Relaxed structures: SnGe7Se7Te

One point defect at a time was put into SnGe7Se7Te: Sn-on-Ge antisite (site 4 of 5); Se vacancy (site 3 of 5); Se interstitial. The perfect cell has 32 atoms. Its lattice was held, and the atoms relaxed.

SnGe7Se7Te (Pmm2), relaxed in r2SCAN:
{"group": "Pmm2", "cell": {"a": 3.937, "b": 11.538, "c": 8.688}, "sites": [["Ge", "1c", 0.5, 0, 0.2784], ["Ge", "1c", 0.5, 0, 0.7738], ["Ge", "1d", 0.5, 0.5, 0.753], ["Ge", "2g", 0, 0.2426, 0.0262], ["Ge", "2g", 0, 0.2485, 0.5292], ["Se", "1a", 0, 0, 0.4759], ["Se", "1a", 0, 0, 0.9707], ["Se", "1b", 0, 0.5, 0.4959], ["Se", "2h", 0.5, 0.2431, 0.2223], ["Se", "2h", 0.5, 0.2489, 0.7243], ["Sn", "1d", 0.5, 0.5, 0.2736], ["Te", "1b", 0, 0.5, 0.9747]]}

SnGe7Se7Te (Pmm2), relaxed in PBEsol:
{"group": "Pmm2", "cell": {"a": 3.965, "b": 11.354, "c": 8.214}, "sites": [["Ge", "1c", 0.5, 0, 0.2684], ["Ge", "1c", 0.5, 0, 0.7659], ["Ge", "1d", 0.5, 0.5, 0.7422], ["Ge", "2g", 0, 0.2419, 0.0188], ["Ge", "2g", 0, 0.2469, 0.5212], ["Se", "1a", 0, 0, 0.4839], ["Se", "1a", 0, 0, 0.981], ["Se", "1b", 0, 0.5, 0.5041], ["Se", "2h", 0.5, 0.2424, 0.2317], ["Se", "2h", 0.5, 0.2485, 0.733], ["Sn", "1d", 0.5, 0.5, 0.2657], ["Te", "1b", 0, 0.5, 0.9795]]}

A neutral Sn-on-Ge antisite (site 4 of 5) in SnGe7Se7Te (Pmm2), 32-atom cell, relaxed in r2SCAN:
32
Lattice="-7.874 0 0 3.937 0 8.6883 0 11.538 0" pbc="T T T"
Te -3.884 5.769 0.136
Te -0.053 5.769 0.136
Se -3.932 0 0.239
Se -0.005 0 0.239
Ge -1.969 0 1.945
Ge -5.905 0 1.955
Ge -1.968 5.769 2.131
Sn -5.905 5.769 2.244
Se -5.905 2.798 2.429
Se -1.969 2.863 2.392
Se -5.905 8.74 2.429
Se -1.969 8.675 2.392
Ge -3.919 2.835 4.109
Ge -0.018 2.835 4.109
Ge -3.919 8.703 4.109
Ge -0.018 8.703 4.109
Se -3.89 5.769 4.396
Se -0.047 5.769 4.396
Se -3.932 0 4.555
Se -0.005 0 4.555
Ge -1.968 0 6.279
Ge 1.968 0 6.273
Sn 1.968 5.769 6.31
Sn -1.969 5.769 6.368
Se 1.968 2.797 6.738
Se 1.968 8.741 6.738
Se -1.968 2.801 6.752
Se -1.968 8.737 6.752
Ge -3.947 2.798 8.449
Ge 0.01 2.798 8.449
Ge -3.947 8.74 8.449
Ge 0.01 8.74 8.449

A neutral Sn-on-Ge antisite (site 4 of 5) in SnGe7Se7Te (Pmm2), 32-atom cell, relaxed in PBEsol:
32
Lattice="-7.9303 0 0 3.9651 0 8.214 0 11.3536 0" pbc="T T T"
Se -3.959 0 0.144
Se -0.006 0 0.144
Te -3.887 5.677 0.099
Te -0.078 5.677 0.099
Ge -5.948 0 1.922
Ge -1.983 0 1.918
Sn -5.948 5.677 2.144
Ge -1.983 5.677 2.14
Se -5.948 2.748 2.208
Se -1.983 2.816 2.189
Se -1.983 8.538 2.189
Se -5.948 8.605 2.208
Ge -3.95 2.779 3.945
Ge -0.015 2.779 3.945
Ge -3.95 8.575 3.945
Ge -0.015 8.575 3.945
Se -3.889 5.677 4.105
Se -0.076 5.677 4.105
Se -3.961 0 4.236
Se -0.004 0 4.236
Ge -1.983 0 6.02
Ge 1.983 0 6.015
Sn 1.983 5.677 5.989
Sn -1.983 5.677 6.102
Se -1.983 2.748 6.307
Se 1.983 2.746 6.299
Se -1.983 8.606 6.307
Se 1.983 8.608 6.299
Ge -3.973 2.739 8.054
Ge 0.008 2.739 8.054
Ge -3.973 8.615 8.054
Ge 0.008 8.615 8.054

A neutral Se vacancy (site 3 of 5) in SnGe7Se7Te (Pmm2), 32-atom cell, spin-polarized, relaxed in r2SCAN:
{"group": "Amm2", "cell": {"a": 11.538, "b": 7.874, "c": 17.377}, "sites": [["Ge", "4c", 0.2392, 0, 0.2356], ["Ge", "4c", 0.2407, 0, 0.4886], ["Ge", "4c", 0.244, 0, 0.987], ["Ge", "4c", 0.2513, 0, 0.7363], ["Ge", "4d", 0, 0.2456, 0.8616], ["Ge", "4d", 0, 0.2492, 0.6115], ["Ge", "4e", 0.5, 0.2328, 0.1249], ["Se", "2a", 0, 0, 0.0136], ["Se", "2a", 0, 0, 0.2599], ["Se", "2a", 0, 0, 0.5134], ["Se", "2a", 0, 0, 0.7632], ["Se", "2b", 0.5, 0, 0.7567], ["Se", "8f", 0.2442, 0.2491, 0.3899], ["Se", "8f", 0.2463, 0.2482, 0.1388], ["Sn", "4e", 0.5, 0.2218, 0.3573], ["Te", "2b", 0.5, 0, 0.0015], ["Te", "2b", 0.5, 0, 0.5237]]}

A neutral Se vacancy (site 3 of 5) in SnGe7Se7Te (Pmm2), 32-atom cell, spin-polarized, relaxed in PBEsol:
{"group": "Amm2", "cell": {"a": 11.354, "b": 7.93, "c": 16.428}, "sites": [["Ge", "4c", 0.241, 0, 0.2396], ["Ge", "4c", 0.2417, 0, 0.4917], ["Ge", "4c", 0.2434, 0, 0.991], ["Ge", "4c", 0.2497, 0, 0.7401], ["Ge", "4d", 0, 0.2463, 0.867], ["Ge", "4d", 0, 0.2485, 0.6162], ["Ge", "4e", 0.5, 0.2298, 0.132], ["Se", "2a", 0, 0, 0.0099], ["Se", "2a", 0, 0, 0.2573], ["Se", "2a", 0, 0, 0.5091], ["Se", "2a", 0, 0, 0.759], ["Se", "2b", 0.5, 0, 0.7521], ["Se", "8f", 0.2439, 0.2498, 0.3852], ["Se", "8f", 0.247, 0.2481, 0.1346], ["Sn", "4e", 0.5, 0.216, 0.3546], ["Te", "2b", 0.5, 0, 0.523], ["Te", "2b", 0.5, 0, 0.9983]]}

A neutral Se interstitial in SnGe7Se7Te (Pmm2), 32-atom cell, relaxed in r2SCAN:
33
Lattice="-7.874 0 0 3.937 0 8.6883 0 11.538 0" pbc="T T T"
Te -3.888 5.521 0.016
Te -0.049 5.521 0.016
Se -3.914 11.311 0.126
Se -0.023 11.311 0.126
Se -5.905 8.16 1.303
Ge -5.905 0.074 1.831
Ge -5.905 5.643 1.907
Ge -1.969 11.284 1.876
Ge -1.969 5.547 2.035
Se -1.968 8.67 2.247
Se -5.905 2.72 2.335
Se -1.968 2.884 2.382
Se -5.905 9.204 3.384
Ge -3.953 2.801 4.063
Ge 0.016 2.801 4.063
Se -3.903 6.047 4.197
Se -0.034 6.047 4.197
Ge -3.626 8.594 4.351
Ge -0.311 8.594 4.351
Se -3.904 0.268 4.52
Se -0.033 0.268 4.52
Sn 1.968 5.921 6.123
Ge 1.968 0.148 6.245
Sn -1.968 5.755 6.207
Ge -1.969 0.145 6.261
Se 1.968 8.648 6.445
Se -1.969 2.672 6.764
Se 1.968 2.702 6.751
Se -1.968 8.525 6.796
Ge 0.139 8.617 8.403
Ge 3.798 8.617 8.403
Ge -3.963 2.661 8.456
Ge 0.026 2.661 8.456

A neutral Se interstitial in SnGe7Se7Te (Pmm2), 32-atom cell, relaxed in PBEsol:
33
Lattice="-7.9303 0 0 3.9651 0 8.214 0 11.3536 0" pbc="T T T"
Te -3.926 5.544 0
Te -0.039 5.544 0
Se -3.907 11.255 0.038
Se -0.058 11.255 0.038
Se -5.948 7.955 1.163
Ge -5.948 0.163 1.725
Ge -1.983 11.221 1.9
Ge -5.948 5.471 1.991
Ge -1.983 5.538 2.029
Se -1.983 8.525 2.039
Se -5.948 2.777 2.22
Se -1.983 2.815 2.154
Se -5.948 9.273 3.076
Se -3.949 5.775 3.915
Se -0.016 5.775 3.915
Ge -3.926 2.72 3.951
Ge -0.039 2.72 3.951
Ge -3.725 8.44 4.14
Ge -0.24 8.44 4.14
Se -3.895 0.104 4.218
Se -0.07 0.104 4.218
Sn -1.983 5.604 5.945
Sn 1.983 5.66 5.892
Ge -1.983 0.02 6.024
Ge 1.983 0.005 5.988
Se 1.983 8.528 6.035
Se -1.983 2.683 6.291
Se 1.983 2.693 6.266
Se -1.983 8.533 6.252
Ge -4.004 2.648 8.029
Ge 0.038 2.648 8.029
Ge 0.18 8.513 7.993
Ge 3.785 8.513 7.993
